Crystal record: Ti2YScO6 (P3m1)

Ti2YScO6 was built from La2YLuO6 (P3m1; itself made from La2O3 by substitution) by replacing Lu by Sc, then replacing La by Ti.

We optimised the atoms and lattice with plane-wave PBE in VASP, keeping the symmetry. For comparison we relaxed it with the machine-learned potential MACE-MPA-0.

Computing times, on virtual CPUs of a shared server
Method | k-points | One run
PBE (VASP) | 9×9×3 | 2.8 min on 1 CPU
MACE-MPA-0 | n/a | under 1 s on 1 CPU
One run is the wall time to compute the 10-atom cell from scratch, at fixed geometry with those k-points, plus any analysis of its bands, orbitals and charges, which differs between methods.

The density of states is a broadened average over interpolated bands, and can be 20% or more from the value at the Fermi level itself.

Property | PBE | MACE-MPA-0
Formation energy (eV/atom) | −3.060 | −3.145
Volume per atom (Å³) | 10.99 | 11.07
Density of states at E_F (states/eV per atom) | 0.25 | n/a

It has no band gap in PBE, and the states at the Fermi level are mainly Ti d.

At 0 K, MACE-MPA-0 finds it unstable against strain.

The crystal is trigonal (P3m1). Its primitive cell in extended XYZ format, in Å:
10
Lattice="3.5474 0 0 -1.7737 3.0721 0 0 0 10.0874" pbc="T T T"
O 1.774 1.024 2.068
O 0 2.048 3.758
O 0 0 10.025
O 1.774 1.024 6.435
O 0 2.048 8.118
O 0 0 5.1
Y 0 2.048 1.321
Ti 1.774 1.024 4.161
Ti 0 2.048 5.965
Sc 1.774 1.024 8.531